Relaxed structures: InAlAsSb

In InAlAsSb, a fraction x of the As atoms was replaced by P. Every composition used one cell of 8 atoms with 2 of these sites, and the atoms and the lattice relaxed.

InAlAsSb (Pm), relaxed in PBE (VASP):
{"group": "Pm", "cell": {"a": 7.589, "b": 4.376, "c": 7.603, "beta": 109.49}, "sites": [["Al", "1a", 0.1163, 0, 0.385], ["Al", "1b", 0.6345, 0.5, 0.3666], ["As", "1b", 0.5055, 0.5, 0.0164], ["As", "1b", 0.9947, 0.5, 0.485], ["In", "1a", 0.6159, 0, 0.8814], ["In", "1b", 0.1329, 0.5, 0.8641], ["Sb", "1a", 0.0046, 0, 0.0149], ["Sb", "1a", 0.4955, 0, 0.4865]]}

InAlAsSb (Pm), relaxed in revPBE+D3(BJ) (SIESTA):
{"group": "Pm", "cell": {"a": 7.477, "b": 4.321, "c": 7.501, "beta": 109.41}, "sites": [["Al", "1a", 0.1166, 0, 0.3853], ["Al", "1b", 0.6348, 0.5, 0.3684], ["As", "1b", 0.5061, 0.5, 0.0183], ["As", "1b", 0.9946, 0.5, 0.4834], ["In", "1a", 0.6153, 0, 0.8804], ["In", "1b", 0.1322, 0.5, 0.863], ["Sb", "1a", 0.0053, 0, 0.0159], ["Sb", "1a", 0.4951, 0, 0.4852]]}

In2Al2AsPSb2 (Pm), relaxed in r2SCAN (VASP):
{"group": "Pm", "cell": {"a": 7.433, "b": 4.29, "c": 7.463, "beta": 109.5}, "sites": [["Al", "1a", 0.1114, 0, 0.3881], ["Al", "1b", 0.6428, 0.5, 0.3701], ["As", "1b", 0.505, 0.5, 0.0176], ["In", "1a", 0.6151, 0, 0.8815], ["In", "1b", 0.1297, 0.5, 0.857], ["P", "1b", 0.9952, 0.5, 0.4845], ["Sb", "1a", 0.0053, 0, 0.0146], ["Sb", "1a", 0.4954, 0, 0.4866]]}

In2Al2AsPSb2 (Pm), relaxed in revPBE+D3(BJ) (SIESTA):
{"group": "Pm", "cell": {"a": 7.395, "b": 4.272, "c": 7.44, "beta": 109.38}, "sites": [["Al", "1a", 0.1114, 0, 0.3893], ["Al", "1b", 0.6442, 0.5, 0.3723], ["As", "1b", 0.5055, 0.5, 0.0201], ["In", "1a", 0.6144, 0, 0.8793], ["In", "1b", 0.1287, 0.5, 0.855], ["P", "1b", 0.9953, 0.5, 0.4828], ["Sb", "1a", 0.006, 0, 0.0171], ["Sb", "1a", 0.4944, 0, 0.4841]]}

InAlPSb (Pm), relaxed in PBE (VASP):
{"group": "Pm", "cell": {"a": 7.444, "b": 4.29, "c": 7.454, "beta": 109.65}, "sites": [["Al", "1a", 0.1112, 0, 0.3893], ["Al", "1b", 0.6392, 0.5, 0.362], ["In", "1a", 0.6115, 0, 0.8859], ["In", "1b", 0.1373, 0.5, 0.8606], ["P", "1b", 0.5064, 0.5, 0.0174], ["P", "1b", 0.9945, 0.5, 0.4843], ["Sb", "1a", 0.0049, 0, 0.0147], ["Sb", "1a", 0.495, 0, 0.4858]]}

InAlPSb (Pm), relaxed in r2SCAN (VASP):
{"group": "Pm", "cell": {"a": 7.38, "b": 4.253, "c": 7.392, "beta": 109.64}, "sites": [["Al", "1a", 0.1115, 0, 0.3889], ["Al", "1b", 0.6391, 0.5, 0.3623], ["In", "1a", 0.6116, 0, 0.8863], ["In", "1b", 0.1369, 0.5, 0.86], ["P", "1b", 0.506, 0.5, 0.0173], ["P", "1b", 0.9946, 0.5, 0.4843], ["Sb", "1a", 0.0049, 0, 0.0141], ["Sb", "1a", 0.4954, 0, 0.4868]]}
